Computed properties of Hf3ZrSi4Se2S2 (I4mm)

This crystal was built from Zr2Si2SeS (P4mm; itself made from ZrSiS by substitution) by replacing 75% of the Zr by Hf in an ordered pattern.

Method
Structure relaxed by PBEsol in a DFT program. Relaxed separately: the machine-learned potential PET-OMAD-S and r2SCAN.

Computing times, on virtual CPUs of a shared Intel Xeon (Granite Rapids) server
Method | k-points | One run
PBEsol | 5×5×5 | 2.3 min on 1 CPU
r2SCAN | 5×5×5 | 66 s on 1 CPU
HSE06 | 3×3×3 | 3 min on 4 CPUs
PET-OMAD-S | n/a | under 1 s on 1 CPU
One run is the wall time to compute the 12-atom cell from scratch, at fixed geometry with those k-points, plus any analysis of its bands, orbitals and charges, which differs between methods.

The formation energy's elemental references include the S8 molecule.

Structure
data_Hf3ZrSi4Se2S2
_symmetry_space_group_name_H-M 'I4mm'
_symmetry_Int_Tables_number 107
_cell_length_a 4.982
_cell_length_b 4.982
_cell_length_c 16.479
_cell_angle_alpha 90
_cell_angle_beta 90
_cell_angle_gamma 90
loop_
_atom_site_label
_atom_site_fract_x
_atom_site_fract_y
_atom_site_fract_z
Si1 0.2498 0.2498 0.0007
S1 0 0.5 0.1869
Se1 0 0 0.308
Se2 0 0 0.8087
Hf1 0 0.5 0.3718
Hf2 0 0 0.1313
Zr1 0 0 0.6316

Stability
At 0 K, PBEsol finds no imaginary vibration at the zone centre.

Properties
Formation energy (eV/atom): PBEsol gives −1.178, PET-OMAD-S gives −1.188, r2SCAN gives −1.198
Volume per atom (Å³): PBEsol gives 17.04, PET-OMAD-S gives 17.01, r2SCAN gives 17.83
Bulk modulus (GPa): PBEsol gives 126, PET-OMAD-S gives 125

It has no band gap in PBEsol.